Orthorhombic Ta3CoPd2Ge3 from first principles

This crystal was built from Ti3CoPd2Ge3 (Amm2; itself made from TiPdGe by substitution) by replacing Ti by Ta.

How was it computed?
r2SCAN: meta-GGA DFT (VASP), gave the structure
PBEsol: plane-wave DFT (VASP), relaxed for itself
MACE-MPA-0: machine-learned potential, relaxed for itself
WC: plane-wave DFT with the Wu-Cohen GGA (GPAW), at the r2SCAN geometry

Computing times, on virtual CPUs of a shared Intel Xeon server
Method | k-points | One run
r2SCAN (VASP) | 8×5×5 | not given
r2SCAN (GPAW) | 8×5×5 | 3.9 min on 8 CPUs
PBEsol (VASP) | 8×5×5 | not given
WC (GPAW) | 8×5×5 | 3.9 min on 4 CPUs
TPSS (VASP) | 8×5×5 | not given
MACE-MPA-0 | n/a | under 1 s on 1 CPU
One run is the wall time to compute the 9-atom cell from scratch, at fixed geometry with those k-points, plus any analysis of its bands, orbitals and charges, which differs between methods.

The properties listed below are for a state with no moment on Co. The density of states is a broadened average over interpolated bands, and can be 20% or more from the value at the Fermi level itself.

Where are the atoms?
The crystal is orthorhombic (Amm2). Its primitive cell in POSCAR format:
Ta3CoPd2Ge3
1.0
3.7765 0 0
0 -5.686 -3.1734
0 5.686 -3.1734
Ta Co Ge Pd
3 1 3 2
Direct
0 0.4116 0.9984
0 0.5666 0.5666
0 0.9984 0.4116
0.5 0.2673 0.2673
0.5 0.6561 0.3278
0 0.0232 0.0232
0.5 0.3278 0.6561
0.5 0.0002 0.7487
0.5 0.7487 0.0002

What is known of its stability?
At 0 K, MACE-MPA-0 finds a vibration that is very soft or unstable.

What does the calculation predict?
Property | Method and value
Formation energy (eV/atom) | r2SCAN gives −0.319, PBEsol gives −0.399, MACE-MPA-0 gives −0.350
Volume per atom (Å³) | r2SCAN gives 15.14, PBEsol gives 14.91, MACE-MPA-0 gives 15.31
Bulk modulus (GPa) | MACE-MPA-0 gives 190
Density of states at E_F (states/eV per atom) | r2SCAN gives 0.67, PBEsol gives 0.73, WC gives 0.74

It has no band gap in r2SCAN, and the states at the Fermi level are mainly Ta d and Co d.